Computed properties of HfNb2Se6 (C2/m)

The starting structure is a calculated one from the Alexandria database (agm005812186).

How was it computed?
r2SCAN+D3(BJ): meta-GGA DFT (our DFT code), gave the structure
HSE06+D3(BJ): hybrid DFT (our DFT code), at the r2SCAN+D3(BJ) geometry
rVV10: plane-wave DFT (our DFT code), relaxed for itself
HISS: hybrid DFT (our DFT code), at the r2SCAN+D3(BJ) geometry

Computing times, on virtual CPUs of a shared AMD EPYC server
Method | k-points | One run
r2SCAN+D3(BJ) (our DFT code) | 9×9×4 | 2.5 min on 1 CPU
r2SCAN+D3(BJ) (VASP) | 9×9×4 | not given
rVV10 (our DFT code) | 9×9×4 | 93 s on 1 CPU
r2SCAN+SOC (our DFT code) | 9×9×4 | 3.7 min on 4 CPUs
HSE06+D3(BJ) (our DFT code) | 9×9×4 | 2.2 min on 12 CPUs
HISS (our DFT code) | 9×9×4 | 82 s on 12 CPUs
PBEsol+DMFT (w2dynamics) | 10×10×4 | not given
One run is the wall time to compute the 9-atom cell from scratch, at fixed geometry with those k-points, plus any analysis of its bands, orbitals and charges, which differs between methods. DMFT's k-points and times are for primitive cells, which can have fewer atoms, and one run covers its bands and all the iterations of its loop.

HSE06+D3(BJ) tends to make a metal's bands too wide and its moments too large, so a GGA is often nearer to measurement. HISS tends to make a metal's bands too wide and its moments too large, so a GGA is often nearer to measurement. HISS is a doubly range-separated hybrid on PBE, with exact exchange only at middle range. The density of states is a broadened average over interpolated bands, and can be 20% or more from the value at the Fermi level itself. The k-mesh alone can make changes of about 3% in the density of states, so its trend here is hardly resolved.

Where are the atoms?
The crystal is monoclinic (C2/m). Its primitive cell in POSCAR format:
HfNb2Se6
1.0
0 -3.5699 0
-6.9079 1.785 -0.1837
3.014 0 -8.2681
Se Nb Hf
6 2 1
Direct
0.9701 0.9402 0.6862
0.0299 0.0598 0.3138
0.6875 0.3749 0.6453
0.3125 0.6251 0.3547
0.645 0.29 0.0325
0.355 0.71 0.9675
0.6747 0.3494 0.3478
0.3253 0.6506 0.6522
0 0 0

What does the calculation predict?
Property | Method and value
Formation energy (eV/atom) | r2SCAN+D3(BJ) gives −1.129, rVV10 gives −0.924
Volume per atom (Å³) | r2SCAN+D3(BJ) gives 22.87, rVV10 gives 23.60
Density of states at E_F (states/eV per atom) | r2SCAN+D3(BJ) gives 0.53, HSE06+D3(BJ) gives 0.40, rVV10 gives 0.59, HISS gives 0.38
Highest phonon at Γ (cm⁻¹) | rVV10 gives 265

It has no band gap in r2SCAN+D3(BJ), and the states at the Fermi level are mainly Nb d and Se p. It has none in HSE06+D3(BJ) or HISS either. Dynamical mean-field theory (PBEsol+DMFT in w2dynamics; U = 3 eV and J = 0.48 eV on Nb d; a static U of 3 eV on Se p) describes the paramagnet at 600 K. Such results depend on U and J, and some true Mott insulators stay metals. The paramagnet is a Fermi liquid. It has a mass enhancement of 1.1 and no large unscreened d moment.

What is known of its stability?
At 0 K, rVV10 finds no imaginary vibration at the zone centre.